Computed properties of Ca4Nb4SnGe3 (Amm2)

Ca4Nb4SnGe3 was modelled from CaNbGe (I4/mmm) by replacing 25% of the Ge by Sn in an ordered pattern.

Structure relaxed by r2SCAN in our DFT code. Also run on that structure: the hybrid HSE06 (our DFT code). Relaxed separately: PBEsol (our DFT code) and the machine-learned potential PET-MAD-S 1.6.

Computing times, on virtual CPUs of a shared AMD EPYC server
Method | k-points | One run
r2SCAN (our DFT code) | 6×6×6 | 3.3 min on 1 CPU
r2SCAN (GPAW) | 6×6×6 | not given
PBEsol (our DFT code) | 6×6×6 | 1.8 min on 1 CPU
HISS (our DFT code) | 6×6×6 | 94 s on 12 CPUs
HSE06 (our DFT code) | 6×6×6 | 83 s on 12 CPUs
PET-MAD-S 1.6 | n/a | under 1 s on 1 CPU
One run is the wall time to compute the 12-atom cell from scratch, at fixed geometry with those k-points, plus any analysis of its bands, orbitals and charges, which differs between methods.

HSE06 tends to make a metal's bands too wide and its moments too large, so a GGA is often nearer to measurement. The density of states is a broadened average over interpolated bands, and can be 20% or more from the value at the Fermi level itself.

The crystal is orthorhombic (Amm2). Its primitive cell in extended XYZ format, in Å:
12
Lattice="-4.0798 4.0798 0 -4.0787 -4.0787 0 2.0394 2.0394 8.1983" pbc="T T T"
Ca 0 0 2.808
Ca -4.079 0.001 2.841
Ca -2.04 2.04 5.317
Ca -2.039 -2.039 5.306
Sn 0 0 6.17
Ge -4.079 0.001 6.283
Ge -2.04 2.04 1.981
Ge -2.039 -2.039 1.934
Nb -4.027 2.039 0.038
Nb -4.131 -2.038 0.038
Nb -2.041 0.052 0.038
Nb -6.118 -0.051 0.038

Property | r2SCAN | HSE06 | PBEsol | PET-MAD-S 1.6
Formation energy (eV/atom) | −0.463 | n/a | −0.432 | −0.471
Volume per atom (Å³) | 22.74 | n/a | 21.98 | 22.81
Bulk modulus (GPa) | n/a | n/a | n/a | 69
Density of states within 0.4 eV of E_F (states/eV per atom) | 0.58 | 0.48 | 0.60 | n/a

It has no band gap in r2SCAN. It has none in HISS or HSE06 either.

At 0 K, PET-MAD-S 1.6 finds no imaginary vibration in a supercell of 48 atoms. Its r2SCAN energy of mixing from CaNbGe and CaNbSn in the I4/mmm structure is +10 meV/atom.